Relaxed structures: Ta2O5

The amount of N in Ta2O5 was varied, by putting it in place of one O atom (site 2 of 3) in cells of 28 and 14 atoms. In each cell the atoms and the lattice relaxed.

N substituting for O (site 2 of 3) in Ta2O5 (Pmmn), 5% N, spin-polarized, relaxed in PBEsol (VASP):
28
Lattice="-3.8459 -0.0007 -3.8802 3.8459 -0.0007 -3.8802 0 -13.0311 -0.0024" pbc="T T T"
O 0 -13.016 -7.752
O 0 -11.081 -5.822
O -1.92 -8.46 -5.819
O 1.92 -8.46 -5.819
O -1.902 -4.567 -5.824
O 1.902 -4.567 -5.824
N 0 -2.074 -5.817
O 0 -13.016 -3.888
Ta 0 -11.107 -3.89
O -1.923 -10.607 -3.881
O 1.923 -10.607 -3.881
O 0 -8.923 -3.876
Ta -1.923 -8.405 -3.879
Ta 1.923 -8.405 -3.879
O -1.923 -6.51 -3.88
O 1.923 -6.51 -3.88
Ta -1.923 -4.602 -3.895
Ta 1.923 -4.602 -3.895
O 0 -4.117 -3.852
O -1.923 -2.397 -3.879
O 1.923 -2.397 -3.879
Ta 0 -1.887 -3.85
O 0 -11.094 -1.942
O 0 -2.043 -1.937
Ta 0 -11.106 -0.008
O 0 -8.923 -0.003
O 0 -4.116 -0.027
Ta 0 -1.885 -0.022

N substituting for O (site 2 of 3) in Ta2O5 (Pmmn), 10% N, spin-polarized, relaxed in PBEsol (VASP):
14
Lattice="-3.8501 0 0 0 0.0041 -3.8845 0 -13.0418 0.0138" pbc="T T T"
O 0 -13.004 -3.86
O -1.925 -10.599 -3.866
Ta -1.925 -4.613 -3.878
O -1.925 -2.355 -3.88
Ta 0 -1.87 -3.879
Ta 0 -11.102 -3.794
O -1.925 -8.451 -1.961
O 0 -11.065 -1.903
O -1.925 -4.507 -1.94
N 0 -2.199 -1.938
Ta -1.925 -8.416 -0.076
O 0 -8.92 0.002
O -1.925 -6.514 -0.003
O 0 -4.166 0.002
